Relaxed structures: K2H2S

In K2H2S, every K atom was replaced by Na, Rb or Cs. Each began in the structure of K2H2S, and the atoms and the lattice relaxed within its symmetry.

K2H2S (C2/c), relaxed in r2SCAN (our DFT code):
{"group": "C2/c", "cell": {"a": 9.245, "b": 5.22, "c": 9.11, "beta": 111.03}, "sites": [["H", "8f", 0.2207, 0.3004, 0.4793], ["K", "8f", 0.1266, 0.2331, 0.1269], ["S", "4e", 0, 0.2742, 0.75]]}

K2H2S (C2/c), relaxed in PBEsol (our DFT code):
{"group": "C2/c", "cell": {"a": 9.16, "b": 5.164, "c": 9.022, "beta": 111.3}, "sites": [["H", "8f", 0.2197, 0.3024, 0.4782], ["K", "8f", 0.1266, 0.2318, 0.1269], ["S", "4e", 0, 0.2778, 0.75]]}

K2H2S (C2/c), relaxed in WC (GPAW):
{"group": "C2/c", "cell": {"a": 9.14, "b": 5.146, "c": 8.995, "beta": 111.33}, "sites": [["H", "8f", 0.2196, 0.3025, 0.4784], ["K", "8f", 0.1268, 0.2314, 0.127], ["S", "4e", 0, 0.2782, 0.75]]}

Na2H2S (C2/c), relaxed in PBEsol (our DFT code):
{"group": "C2/c", "cell": {"a": 8.206, "b": 4.637, "c": 8.103, "beta": 110.99}, "sites": [["H", "8f", 0.2166, 0.3084, 0.4747], ["Na", "8f", 0.1265, 0.2349, 0.1265], ["S", "4e", 0, 0.2726, 0.75]]}

Na2H2S (C2/c), relaxed in WC (GPAW):
{"group": "C2/c", "cell": {"a": 8.211, "b": 4.642, "c": 8.106, "beta": 111.07}, "sites": [["H", "8f", 0.2171, 0.3091, 0.4752], ["Na", "8f", 0.1263, 0.2348, 0.1267], ["S", "4e", 0, 0.2726, 0.75]]}

Na2H2S (C2/c), relaxed in LDA (CP2K):
{"group": "C2/c", "cell": {"a": 8.062, "b": 4.564, "c": 7.899, "beta": 110.87}, "sites": [["H", "8f", 0.2156, 0.3102, 0.478], ["Na", "8f", 0.1275, 0.2324, 0.1286], ["S", "4e", 0, 0.271, 0.75]]}

Rb2H2S (C2/c), relaxed in WC (GPAW):
{"group": "C2/c", "cell": {"a": 9.553, "b": 5.389, "c": 9.44, "beta": 111.23}, "sites": [["H", "8f", 0.2214, 0.2999, 0.4786], ["Rb", "8f", 0.1264, 0.2331, 0.1265], ["S", "4e", 0, 0.2769, 0.75]]}

Rb2H2S (C2/c), relaxed in LDA (CP2K):
{"group": "C2/c", "cell": {"a": 9.37, "b": 5.277, "c": 9.238, "beta": 111.36}, "sites": [["H", "8f", 0.2207, 0.3012, 0.478], ["Rb", "8f", 0.1268, 0.2299, 0.1272], ["S", "4e", 0, 0.2777, 0.75]]}

Cs2H2S (C2/c), relaxed in PBEsol (our DFT code):
{"group": "C2/c", "cell": {"a": 9.937, "b": 5.626, "c": 9.856, "beta": 111.08}, "sites": [["Cs", "8f", 0.1261, 0.2355, 0.1262], ["H", "8f", 0.223, 0.298, 0.4789], ["S", "4e", 0, 0.2743, 0.75]]}

Cs2H2S (C2/c), relaxed in WC (GPAW):
{"group": "C2/c", "cell": {"a": 9.938, "b": 5.631, "c": 9.854, "beta": 111.06}, "sites": [["Cs", "8f", 0.126, 0.2356, 0.1263], ["H", "8f", 0.2232, 0.2982, 0.4793], ["S", "4e", 0, 0.2737, 0.75]]}

Cs2H2S (C2/c), relaxed in LDA (CP2K):
{"group": "C2/c", "cell": {"a": 9.778, "b": 5.524, "c": 9.561, "beta": 111.17}, "sites": [["Cs", "8f", 0.1281, 0.2282, 0.1295], ["H", "8f", 0.2215, 0.2988, 0.4812], ["S", "4e", 0, 0.2797, 0.75]]}

Rb2H2S (C2/c), held on the lattice of K2H2S, relaxed in r2SCAN (our DFT code):
{"group": "C2/c", "cell": {"a": 9.245, "b": 5.223, "c": 9.105, "beta": 111.06}, "sites": [["H", "8f", 0.22, 0.3002, 0.4809], ["Rb", "8f", 0.1271, 0.2269, 0.1277], ["S", "4e", 0, 0.2797, 0.75]]}

Rb2H2S (C2/c), held on the lattice of K2H2S, relaxed in PBEsol (our DFT code):
{"group": "C2/c", "cell": {"a": 9.159, "b": 5.162, "c": 9.025, "beta": 111.3}, "sites": [["H", "8f", 0.2192, 0.3022, 0.479], ["Rb", "8f", 0.1271, 0.2258, 0.1275], ["S", "4e", 0, 0.2823, 0.75]]}

Rb2H2S (C2/c), held on the lattice of K2H2S, relaxed in WC (GPAW):
{"group": "C2/c", "cell": {"a": 9.138, "b": 5.142, "c": 9.003, "beta": 111.33}, "sites": [["H", "8f", 0.2189, 0.3021, 0.4791], ["Rb", "8f", 0.1273, 0.2255, 0.1275], ["S", "4e", 0, 0.2826, 0.75]]}

Rb2H2S (C2/c), held on the lattice of K2H2S, relaxed in LDA (CP2K):
{"group": "C2/c", "cell": {"a": 8.967, "b": 5.044, "c": 8.755, "beta": 111.28}, "sites": [["H", "8f", 0.2173, 0.3033, 0.4808], ["Rb", "8f", 0.1284, 0.2199, 0.1293], ["S", "4e", 0, 0.2867, 0.75]]}
